Computed properties of Sn2InTe4 (P2/m)

Sn2InTe4 was built from Zr2InTe4 (P2/m) by replacing Zr by Sn.

Method
The DFT code relaxed the cell in r2SCAN, with the DFT code's soft PAW datasets, plane waves to 500 eV, Gaussian smearing of 0.1 eV. A copy was also relaxed with PBEsol, the machine-learned potential MACE-MPA-0 and the hybrid HISS.

Computing times, on virtual CPUs of a shared Intel Xeon server
Method | k-points | One run
r2SCAN | 5×9×4 | 2.5 min on 1 CPU
PBEsol | 5×9×4 | 79 s on 1 CPU
r2SCAN+SOC | 5×9×4 | 2 min on 4 CPUs
HISS | 4×7×3 | 2.1 min on 2 CPUs
HSE06 | 4×7×3 | 80 s on 4 CPUs
MACE-MPA-0 | n/a | under 1 s on 1 CPU
One run is the wall time to compute the 7-atom cell from scratch, at fixed geometry with those k-points, plus any analysis of its bands, orbitals and charges, which differs between methods.

The cell's proportions changed by 25% as it relaxed. HISS tends to make a metal's bands too wide and its moments too large, so a GGA is often nearer to measurement. HISS is a doubly range-separated hybrid on PBE, with exact exchange only at middle range. The density of states is a broadened average over interpolated bands, and can be 20% or more from the value at the Fermi level itself.

Structure
Monoclinic, P2/m (No. 10), with a = 7.356 Å, b = 4.263 Å, c = 7.379 Å, β = 91.8°
Sn 1d (1/2, 0, 0), 1h (1/2, 1/2, 1/2)
In 1a (0, 0, 0)
Te 2m (0.250, 0, 0.326), 2n (0.756, 1/2, 0.173)

Properties
Property | r2SCAN | PBEsol | MACE-MPA-0 | HISS
Formation energy (eV/atom) | −0.244 | −0.203 | −0.223 | n/a
Volume per atom (Å³) | 33.04 | 31.77 | 33.75 | 32.21
Bulk modulus (GPa) | 35 | 35 | 23 | n/a
Density of states at E_F (states/eV per atom) | 0.35 | 0.37 | n/a | 0.29
Shear modulus (GPa) | 20 | 19 | 12 | n/a
Debye temperature from elasticity (K) | 184 | 180 | 145 | n/a
Highest phonon at Γ (cm⁻¹) | n/a | 162 | 133 | n/a

It has no band gap in r2SCAN, and the states at the Fermi level are mainly Te p. It has none in HISS or HSE06 either.

Stability
At 0 K, PBEsol finds no imaginary vibration at the zone centre.